Relaxed structures: C8H24N6NiO4

In C8H24N6NiO4, every C atom was replaced by Si, Ge, Sn or Pb. Each began in the structure of C8H24N6NiO4, and the atoms and the lattice relaxed within its symmetry.

C8H24N6NiO4 (P-1), spin-polarized, relaxed in rVV10 (our DFT code):
{"group": "P-1", "cell": {"a": 6.393, "b": 6.853, "c": 8.89, "alpha": 72.26, "beta": 85.42, "gamma": 68.04}, "sites": [["C", "2i", 0.047, 0.3506, 0.7281], ["C", "2i", 0.1183, 0.1512, 0.6669], ["C", "2i", 0.2524, 0.744, 0.7593], ["C", "2i", 0.4116, 0.7118, 0.6232], ["H", "2i", 0.0259, 0.4964, 0.3697], ["H", "2i", 0.0285, 0.8568, 0.3843], ["H", "2i", 0.0868, 0.7465, 0.7315], ["H", "2i", 0.1384, 0.551, 0.0892], ["H", "2i", 0.1959, 0.3549, 0.7784], ["H", "2i", 0.2413, 0.1649, 0.5739], ["H", "2i", 0.2655, 0.6483, 0.1893], ["H", "2i", 0.322, 0.6044, 0.8661], ["H", "2i", 0.3408, 0.8338, 0.5091], ["H", "2i", 0.3704, 0.9401, 0.8317], ["H", "2i", 0.4286, 0.2761, 0.3519], ["H", "2i", 0.4492, 0.5475, 0.6104], ["N", "2i", 0.1131, 0.6701, 0.1433], ["N", "2i", 0.2145, 0.9481, 0.8008], ["N", "2i", 0.2543, 0.0446, 0.1101], ["Ni", "1a", 0, 0, 0], ["O", "2i", 0.2818, 0.2271, 0.0738], ["O", "2i", 0.3874, 0.8858, 0.2163]]}

C8H24N6NiO4 (P-1), spin-polarized, relaxed in r2SCAN+rVV10 (VASP):
{"group": "P-1", "cell": {"a": 6.276, "b": 6.793, "c": 8.834, "alpha": 71.68, "beta": 85.23, "gamma": 68.17}, "sites": [["C", "2i", 0.048, 0.3511, 0.7283], ["C", "2i", 0.1182, 0.1512, 0.6679], ["C", "2i", 0.2517, 0.7432, 0.7626], ["C", "2i", 0.4133, 0.7139, 0.626], ["H", "2i", 0.0252, 0.4943, 0.3704], ["H", "2i", 0.0309, 0.856, 0.3834], ["H", "2i", 0.0838, 0.7456, 0.7347], ["H", "2i", 0.1355, 0.5529, 0.0875], ["H", "2i", 0.2001, 0.3537, 0.7781], ["H", "2i", 0.2441, 0.1641, 0.5751], ["H", "2i", 0.2683, 0.6461, 0.1875], ["H", "2i", 0.3224, 0.6016, 0.8698], ["H", "2i", 0.342, 0.8382, 0.5115], ["H", "2i", 0.3713, 0.9395, 0.8339], ["H", "2i", 0.4256, 0.2733, 0.3478], ["H", "2i", 0.4524, 0.5493, 0.6126], ["N", "2i", 0.113, 0.6705, 0.1421], ["N", "2i", 0.2134, 0.9475, 0.8036], ["N", "2i", 0.255, 0.0443, 0.1082], ["Ni", "1a", 0, 0, 0], ["O", "2i", 0.2799, 0.229, 0.0724], ["O", "2i", 0.3893, 0.8858, 0.2155]]}

C8H24N6NiO4 (P-1), spin-polarized, relaxed in LDA+U (SIESTA):
{"group": "P-1", "cell": {"a": 6.137, "b": 6.651, "c": 8.731, "alpha": 70.7, "beta": 84.59, "gamma": 66.91}, "sites": [["C", "2i", 0.0504, 0.3607, 0.728], ["C", "2i", 0.125, 0.1565, 0.6663], ["C", "2i", 0.2438, 0.7413, 0.7596], ["C", "2i", 0.4101, 0.7091, 0.621], ["H", "2i", 0.0221, 0.4724, 0.3764], ["H", "2i", 0.0328, 0.843, 0.3916], ["H", "2i", 0.0625, 0.7563, 0.728], ["H", "2i", 0.1544, 0.5312, 0.0913], ["H", "2i", 0.2117, 0.3558, 0.7834], ["H", "2i", 0.2624, 0.1676, 0.5717], ["H", "2i", 0.2775, 0.6404, 0.1948], ["H", "2i", 0.3123, 0.5836, 0.8706], ["H", "2i", 0.3352, 0.843, 0.4999], ["H", "2i", 0.387, 0.9197, 0.8376], ["H", "2i", 0.4189, 0.2803, 0.3526], ["H", "2i", 0.454, 0.5342, 0.6084], ["N", "2i", 0.1187, 0.6609, 0.1438], ["N", "2i", 0.2148, 0.9436, 0.8042], ["N", "2i", 0.2614, 0.0351, 0.1099], ["Ni", "1a", 0, 0, 0], ["O", "2i", 0.2965, 0.2211, 0.0726], ["O", "2i", 0.3928, 0.8679, 0.2241]]}

Ge8H24N6NiO4 (P-1), spin-polarized, relaxed in r2SCAN+rVV10 (VASP):
{"group": "P-1", "cell": {"a": 6.317, "b": 8.628, "c": 10.057, "alpha": 73.25, "beta": 89.87, "gamma": 76.89}, "sites": [["Ge", "2i", 0.1059, 0.3191, 0.7324], ["Ge", "2i", 0.1918, 0.0672, 0.6709], ["Ge", "2i", 0.2324, 0.6971, 0.8154], ["Ge", "2i", 0.4824, 0.6568, 0.6386], ["H", "2i", 0.0018, 0.6975, 0.7702], ["H", "2i", 0.0098, 0.9527, 0.4014], ["H", "2i", 0.0139, 0.5248, 0.3811], ["H", "2i", 0.1036, 0.6731, 0.0682], ["H", "2i", 0.2323, 0.7463, 0.1703], ["H", "2i", 0.2889, 0.356, 0.8062], ["H", "2i", 0.3067, 0.5603, 0.9537], ["H", "2i", 0.3183, 0.2763, 0.3454], ["H", "2i", 0.371, 0.8946, 0.887], ["H", "2i", 0.3717, 0.746, 0.4931], ["H", "2i", 0.3906, 0.0288, 0.589], ["H", "2i", 0.4424, 0.5286, 0.3487], ["N", "2i", 0.0821, 0.7503, 0.1292], ["N", "2i", 0.2168, 0.9054, 0.8468], ["N", "2i", 0.2633, 0.0403, 0.0923], ["Ni", "1a", 0, 0, 0], ["O", "2i", 0.2942, 0.1833, 0.072], ["O", "2i", 0.4022, 0.9192, 0.1702]]}

Ge8H24N6NiO4 (P-1), spin-polarized, relaxed in LDA+U (SIESTA):
{"group": "P-1", "cell": {"a": 6.062, "b": 8.525, "c": 9.829, "alpha": 72.16, "beta": 87.41, "gamma": 74.12}, "sites": [["Ge", "2i", 0.11, 0.326, 0.7284], ["Ge", "2i", 0.2041, 0.0712, 0.6615], ["Ge", "2i", 0.2086, 0.701, 0.809], ["Ge", "2i", 0.4802, 0.6545, 0.628], ["H", "2i", 0.0079, 0.9368, 0.4181], ["H", "2i", 0.013, 0.5069, 0.3901], ["H", "2i", 0.0416, 0.2808, 0.2362], ["H", "2i", 0.1562, 0.6593, 0.0788], ["H", "2i", 0.2409, 0.7564, 0.1863], ["H", "2i", 0.2828, 0.5506, 0.9514], ["H", "2i", 0.3001, 0.3532, 0.8097], ["H", "2i", 0.3082, 0.286, 0.3468], ["H", "2i", 0.3738, 0.7574, 0.4752], ["H", "2i", 0.3881, 0.879, 0.8823], ["H", "2i", 0.4232, 0.0206, 0.5796], ["H", "2i", 0.4376, 0.5385, 0.3598], ["N", "2i", 0.0967, 0.7478, 0.1348], ["N", "2i", 0.215, 0.9061, 0.8438], ["N", "2i", 0.2706, 0.0336, 0.0946], ["Ni", "1a", 0, 0, 0], ["O", "2i", 0.3233, 0.1737, 0.0572], ["O", "2i", 0.3857, 0.9152, 0.1992]]}
